Relaxed structures: In3Al2AsSb4

In In3Al2AsSb4, one Sb atom in 12 (site 3 of 4) was replaced by Si, P or Bi. All runs used one cell of 30 atoms, in which the atoms and the lattice relaxed.

In3Al2AsSb4 (C2), relaxed in r2SCAN:
{"group": "C2", "cell": {"a": 6.303, "b": 31.554, "c": 4.447, "beta": 134.86}, "sites": [["Al", "2a", 0, 0.1934, 0], ["Al", "2a", 0, 0.598, 0], ["As", "2b", 0, 0.5581, 0.5], ["In", "2a", 0, 0.0106, 0], ["In", "2a", 0, 0.403, 0], ["In", "2a", 0, 0.7952, 0], ["Sb", "2b", 0, 0.1454, 0.5], ["Sb", "2b", 0, 0.3489, 0.5], ["Sb", "2b", 0, 0.7407, 0.5], ["Sb", "2b", 0, 0.9566, 0.5]]}

In3Al2AsSb4 (C2), relaxed in PBEsol:
{"group": "C2", "cell": {"a": 6.281, "b": 31.36, "c": 4.432, "beta": 134.86}, "sites": [["Al", "2a", 0, 0.1935, 0], ["Al", "2a", 0, 0.5979, 0], ["As", "2b", 0, 0.558, 0.5], ["In", "2a", 0, 0.0106, 0], ["In", "2a", 0, 0.403, 0], ["In", "2a", 0, 0.7953, 0], ["Sb", "2b", 0, 0.1453, 0.5], ["Sb", "2b", 0, 0.3489, 0.5], ["Sb", "2b", 0, 0.7409, 0.5], ["Sb", "2b", 0, 0.9566, 0.5]]}

In3Al2AsSb4 (started in C2), relaxed in HSE06:
{"group": "Imm2", "cell": {"a": 4.444, "b": 4.46, "c": 31.541}, "sites": [["Al", "2b", 0, 0.5, 0.1935], ["Al", "2b", 0, 0.5, 0.5981], ["As", "2a", 0, 0, 0.058], ["In", "2b", 0, 0.5, 0.0105], ["In", "2b", 0, 0.5, 0.4029], ["In", "2b", 0, 0.5, 0.7952], ["Sb", "2a", 0, 0, 0.2409], ["Sb", "2a", 0, 0, 0.4565], ["Sb", "2a", 0, 0, 0.6455], ["Sb", "2a", 0, 0, 0.8489]]}

Si substituting for Sb (site 3 of 4) in In3Al2AsSb4 (C2), 1 in 12, relaxed in r2SCAN:
30
Lattice="4.4192 4.4123 0 4.4449 -8.8504 0 -2.2096 -2.2062 -15.7621" pbc="T T T"
In 2.227 -6.636 -15.367
In 2.203 -2.226 -15.367
In 2.225 2.217 -15.367
As 4.449 -6.651 -13.882
As 0.004 -2.21 -13.856
As 4.423 -2.208 -13.882
Al 4.436 -4.43 -12.656
Al -0.134 -4.418 -12.551
Al 0.143 -0.003 -12.551
Sb 2.257 -8.871 -11.167
Sb 2.196 -4.4 -11.167
Si 2.214 -0.004 -11.194
Al 2.211 -2.055 -9.814
Al 2.217 2.046 -9.814
Al 2.227 -6.636 -9.679
Sb 0.004 -2.21 -8.253
Sb 4.475 -6.65 -8.22
Sb 4.398 -2.209 -8.22
In 4.436 -4.43 -6.513
In -0.013 -0.018 -6.513
In 4.441 0.009 -6.513
Sb 2.227 -4.427 -4.776
Sb 6.646 -4.432 -4.776
Sb 2.214 -0.004 -4.788
In 2.215 -2.211 -3.057
In 6.646 -2.223 -3.052
In 2.213 2.203 -3.057
Sb 4.443 -6.636 -1.344
Sb 4.43 -2.223 -1.344
Sb 4.424 2.202 -1.335

Si substituting for Sb (site 3 of 4) in In3Al2AsSb4 (C2), 1 in 12, relaxed in PBEsol:
30
Lattice="4.4013 4.3954 0 4.4302 -8.8198 0 -2.2006 -2.1977 -15.6656" pbc="T T T"
In 2.22 -6.612 -15.276
In 2.196 -2.218 -15.273
In 2.215 2.208 -15.273
As 4.432 -6.631 -13.798
As 0.005 -2.203 -13.771
As 4.409 -2.198 -13.798
Al 4.421 -4.415 -12.58
Al -0.131 -4.403 -12.476
Al 0.141 -0.002 -12.476
Sb 2.252 -8.84 -11.098
Sb 2.188 -4.385 -11.098
Si 2.205 -0.005 -11.129
Al 2.203 -2.048 -9.755
Al 2.208 2.038 -9.755
Al 2.22 -6.612 -9.616
Sb 4.464 -6.626 -8.166
Sb 0.005 -2.203 -8.202
Sb 4.378 -2.204 -8.166
In 4.421 -4.415 -6.47
In -0.013 -0.018 -6.472
In 4.424 0.008 -6.472
Sb 2.205 -0.005 -4.76
Sb 2.219 -4.411 -4.745
Sb 6.623 -4.418 -4.745
In 2.207 -2.203 -3.039
In 6.621 -2.217 -3.034
In 2.204 2.193 -3.039
Sb 4.428 -6.615 -1.336
Sb 4.413 -2.215 -1.336
Sb 4.406 2.193 -1.326

Si substituting for Sb (site 3 of 4) in In3Al2AsSb4 (C2), 1 in 12, relaxed in HSE06:
30
Lattice="4.4377 4.3925 0 4.4399 -8.7871 0 -2.2188 -2.1962 -15.7786" pbc="T T T"
In 2.22 -6.59 -15.376
In 2.206 -2.208 -15.379
In 2.233 2.208 -15.379
As 4.448 -6.602 -13.905
As 0 -2.197 -13.883
As 4.43 -2.186 -13.905
Al 4.439 -4.394 -12.66
Al -0.14 -4.39 -12.558
Al 0.141 -0.003 -12.558
Sb 2.247 -8.811 -11.185
Sb 2.193 -4.37 -11.185
Si 2.219 0 -11.21
Al 2.212 -2.041 -9.816
Al 2.227 2.04 -9.816
Al 2.22 -6.59 -9.683
Sb 0 -2.197 -8.268
Sb 4.473 -6.6 -8.236
Sb 4.405 -2.188 -8.236
In 4.439 -4.394 -6.505
In -0.011 -0.015 -6.507
In 4.449 0.015 -6.507
Sb 2.223 -4.396 -4.792
Sb 6.655 -4.392 -4.792
Sb 2.219 0 -4.803
In 2.216 -2.195 -3.048
In 6.658 -2.198 -3.043
In 2.222 2.194 -3.048
Sb 4.442 -6.585 -1.358
Sb 4.436 -2.203 -1.358
Sb 4.438 2.196 -1.349

P substituting for Sb (site 3 of 4) in In3Al2AsSb4 (C2), 1 in 12, relaxed in r2SCAN:
30
Lattice="4.4323 4.4135 0 4.4338 -8.8284 0 -2.2162 -2.2067 -15.6462" pbc="T T T"
In 2.195 -2.228 -15.272
In 2.238 2.228 -15.272
In 2.217 -6.621 -15.232
As 4.467 -6.646 -13.76
As 4.4 -2.183 -13.76
As 0 -2.207 -13.728
Al 4.433 -4.414 -12.561
Al -0.148 -4.411 -12.451
Al 0.148 -0.002 -12.451
Sb 2.255 -8.866 -11.089
Sb 2.179 -4.376 -11.089
P 2.216 0 -11.121
Al 2.212 -2.029 -9.741
Al 2.221 2.029 -9.741
Al 2.217 -6.621 -9.59
Sb 4.474 -6.658 -8.174
Sb 0 -2.207 -8.221
Sb 4.393 -2.171 -8.174
In 4.433 -4.414 -6.487
In -0.026 -0.026 -6.447
In 4.459 0.026 -6.447
Sb 2.237 -4.42 -4.751
Sb 6.63 -4.409 -4.751
Sb 2.216 0 -4.759
In 6.645 -6.619 -3.036
In 2.222 -2.21 -3.036
In 6.649 -2.208 -3.032
Sb 4.43 -6.603 -1.33
Sb 4.436 -2.225 -1.33
Sb 4.433 2.206 -1.329

P substituting for Sb (site 3 of 4) in In3Al2AsSb4 (C2), 1 in 12, relaxed in PBEsol:
30
Lattice="4.4181 4.3993 0 4.42 -8.8006 0 -2.2091 -2.1997 -15.5395" pbc="T T T"
In 2.188 -2.223 -15.168
In 2.231 2.222 -15.168
In 2.21 -6.6 -15.126
As 4.452 -6.626 -13.668
As 4.386 -2.175 -13.668
As 0 -2.2 -13.635
Al 4.419 -4.401 -12.478
Al -0.149 -4.397 -12.367
Al 0.149 -0.003 -12.367
Sb 2.249 -8.839 -11.014
Sb 2.172 -4.362 -11.014
P 2.209 0 -11.049
Al 2.205 -2.02 -9.677
Al 2.214 2.019 -9.677
Al 2.21 -6.6 -9.523
Sb 0 -2.2 -8.164
Sb 4.463 -6.638 -8.115
Sb 4.376 -2.163 -8.115
In 4.419 -4.401 -6.443
In -0.027 -0.028 -6.4
In 4.446 0.027 -6.4
Sb 2.231 -4.406 -4.717
Sb 6.607 -4.395 -4.717
Sb 2.209 0 -4.727
In 6.624 -6.599 -3.015
In 2.215 -2.203 -3.015
In 6.628 -2.201 -3.01
Sb 4.417 -6.581 -1.322
Sb 4.422 -2.22 -1.322
Sb 4.418 2.199 -1.32

P substituting for Sb (site 3 of 4) in In3Al2AsSb4 (C2), 1 in 12, relaxed in HSE06:
30
Lattice="4.4259 4.4104 0 4.4255 -8.8204 0 -2.2129 -2.2052 -15.637" pbc="T T T"
In 2.192 -2.226 -15.268
In 2.234 2.226 -15.268
In 2.213 -6.615 -15.229
As 4.458 -6.64 -13.756
As 4.393 -2.18 -13.756
As 0 -2.205 -13.724
Al 4.426 -4.41 -12.551
Al -0.147 -4.408 -12.441
Al 0.147 -0.003 -12.441
Sb 2.249 -8.859 -11.079
Sb 2.176 -4.372 -11.079
P 2.213 0 -11.109
Al 2.208 -2.029 -9.731
Al 2.217 2.029 -9.731
Al 2.213 -6.615 -9.584
Sb 4.465 -6.652 -8.165
Sb 0 -2.205 -8.211
Sb 4.386 -2.169 -8.165
In 4.426 -4.41 -6.482
In -0.025 -0.026 -6.442
In 4.451 0.026 -6.442
Sb 2.213 0 -4.756
Sb 2.232 -4.415 -4.748
Sb 6.619 -4.405 -4.748
In 6.634 -6.613 -3.037
In 2.217 -2.207 -3.037
In 6.639 -2.205 -3.034
Sb 4.422 -6.598 -1.333
Sb 4.429 -2.222 -1.333
Sb 4.426 2.205 -1.331

Bi substituting for Sb (site 3 of 4) in In3Al2AsSb4 (C2), 1 in 12, relaxed in r2SCAN:
30
Lattice="4.477 4.4564 0 4.4789 -8.9147 0 -2.2385 -2.2282 -15.803" pbc="T T T"
In 2.24 -6.686 -15.485
In 2.244 -2.224 -15.477
In 2.234 2.223 -15.477
As 4.472 -6.68 -13.981
As 0 -2.229 -13.988
As 4.485 -2.235 -13.981
Al 4.443 -8.913 -12.736
Al 0.036 -4.458 -12.736
Al 4.478 -4.458 -12.709
Sb 2.231 -8.906 -11.209
Sb 2.248 -4.466 -11.209
Bi 2.239 0 -11.203
Al 2.24 -6.686 -9.69
Al 6.716 -6.643 -9.655
Al 2.24 -2.272 -9.655
Sb 4.47 -6.678 -8.181
Sb 0 -2.229 -8.171
Sb 4.487 -2.237 -8.181
In 4.478 -4.458 -6.454
In 0.007 0.006 -6.464
In 4.471 -0.007 -6.464
Sb 2.235 -4.456 -4.771
Sb 6.722 -4.459 -4.771
Sb 2.239 0 -4.768
In 2.238 -2.229 -3.066
In 6.717 -2.229 -3.067
In 2.24 2.228 -3.066
Sb 4.48 -6.69 -1.378
Sb 4.477 -2.225 -1.378
Sb 4.477 2.228 -1.378

Bi substituting for Sb (site 3 of 4) in In3Al2AsSb4 (C2), 1 in 12, relaxed in PBEsol:
30
Lattice="4.4619 4.4402 0 4.4646 -8.8832 0 -2.2309 -2.2201 -15.7096" pbc="T T T"
In 2.233 -6.662 -15.395
In 2.237 -2.215 -15.386
In 2.226 2.215 -15.386
As 4.457 -6.656 -13.903
As 0 -2.221 -13.91
As 4.47 -2.228 -13.903
Al 4.428 -8.882 -12.666
Al 0.038 -4.442 -12.666
Al 4.464 -4.442 -12.638
Sb 2.224 -8.874 -11.145
Sb 2.241 -4.451 -11.145
Bi 2.231 0 -11.138
Al 2.233 -6.662 -9.632
Al 6.694 -6.618 -9.594
Al 2.233 -2.266 -9.594
Sb 4.455 -6.654 -8.127
Sb 0 -2.221 -8.116
Sb 4.473 -2.23 -8.127
In 4.464 -4.442 -6.412
In 0.007 0.007 -6.422
In 4.456 -0.007 -6.422
Sb 2.227 -4.44 -4.742
Sb 6.7 -4.444 -4.742
Sb 2.231 0 -4.739
In 2.231 -2.221 -3.047
In 6.695 -2.222 -3.048
In 2.232 2.22 -3.047
Sb 4.465 -6.667 -1.371
Sb 4.462 -2.217 -1.371
Sb 4.462 2.22 -1.372

Bi substituting for Sb (site 3 of 4) in In3Al2AsSb4 (C2), 1 in 12, relaxed in HSE06:
30
Lattice="4.4695 4.4528 0 4.4693 -8.9053 0 -2.2348 -2.2264 -15.797" pbc="T T T"
In 2.235 -6.679 -15.484
In 2.239 -2.221 -15.476
In 2.23 2.221 -15.476
As 4.463 -6.673 -13.979
As 0 -2.226 -13.986
As 4.476 -2.232 -13.979
Al 4.435 -8.904 -12.728
Al 0.034 -4.454 -12.728
Al 4.469 -4.453 -12.701
Sb 2.226 -8.897 -11.201
Sb 2.243 -4.461 -11.201
Bi 2.235 0 -11.194
Al 2.235 -6.679 -9.684
Al 6.703 -6.637 -9.65
Al 2.236 -2.268 -9.65
Sb 4.461 -6.671 -8.174
Sb 0 -2.226 -8.164
Sb 4.478 -2.234 -8.174
In 4.469 -4.453 -6.452
In 0.006 0.006 -6.461
In 4.463 -0.006 -6.461
Sb 2.23 -4.452 -4.769
Sb 6.709 -4.454 -4.769
Sb 2.235 0 -4.767
In 2.234 -2.226 -3.068
In 6.704 -2.226 -3.069
In 2.236 2.226 -3.068
Sb 4.47 -6.683 -1.38
Sb 4.469 -2.223 -1.38
Sb 4.469 2.226 -1.381
